Relaxed structures: RbScTl2Cl6

The amount of Zn in RbScTl2Cl6 was varied, by putting it in place of one Tl atom (site 1 of 2) in cells of 40 and 20 atoms. In each cell the atoms and the lattice relaxed.

Zn substituting for Tl (site 1 of 2) in RbScTl2Cl6 (R3), 12.5% Zn, spin-polarized, relaxed in PBEsol (VASP):
{"group": "R3", "cell": {"a": 14.822, "c": 19.44}, "sites": [["Cl", "9b", 0.0041, 0.3644, 0.5553], ["Cl", "9b", 0.0043, 0.1343, 0.3977], ["Cl", "9b", 0.0061, 0.7028, 0.7526], ["Cl", "9b", 0.0234, 0.8634, 0.8999], ["Cl", "9b", 0.0325, 0.1633, 0.7521], ["Cl", "9b", 0.1318, 0.6901, 0.8984], ["Cl", "9b", 0.1503, 0.1186, 0.549], ["Cl", "9b", 0.1713, 0.443, 0.7438], ["Rb", "3a", 0, 0, 0.0202], ["Rb", "9b", 0.1543, 0.3483, 0.3298], ["Sc", "3a", 0, 0, 0.477], ["Sc", "9b", 0.0241, 0.5203, 0.4938], ["Tl", "3a", 0, 0, 0.2741], ["Tl", "9b", 0.0045, 0.5032, 0.7902], ["Tl", "9b", 0.0083, 0.5214, 0.2842], ["Zn", "3a", 0, 0, 0.8137]]}

Zn substituting for Tl (site 1 of 2) in RbScTl2Cl6 (R3), 25% Zn, spin-polarized, relaxed in PBEsol (VASP):
20
Lattice="7.1778 0 0 3.5889 6.2161 0 -3.5889 -2.072 12.8866" pbc="T T T"
Cl 7.545 2.14 1.893
Cl 5.259 4.828 1.893
Cl 8.729 5.464 1.893
Tl 3.589 2.072 2.512
Sc 7.178 4.144 3.378
Tl 0 0 4.509
Cl 3.206 -0.039 4.688
Cl 5.609 2.796 4.688
Cl 1.952 3.459 4.688
Rb 3.589 2.072 7.392
Cl 5.294 -0.643 7.636
Cl 0.385 1.953 7.636
Cl 5.088 4.906 7.636
Zn 7.178 4.144 8.665
Sc 0 0 9.199
Cl 2.05 0.266 10.521
Cl 5.922 1.642 10.521
Cl 2.794 4.308 10.521
Rb 7.178 4.144 12.302
Tl 3.589 2.072 12.412
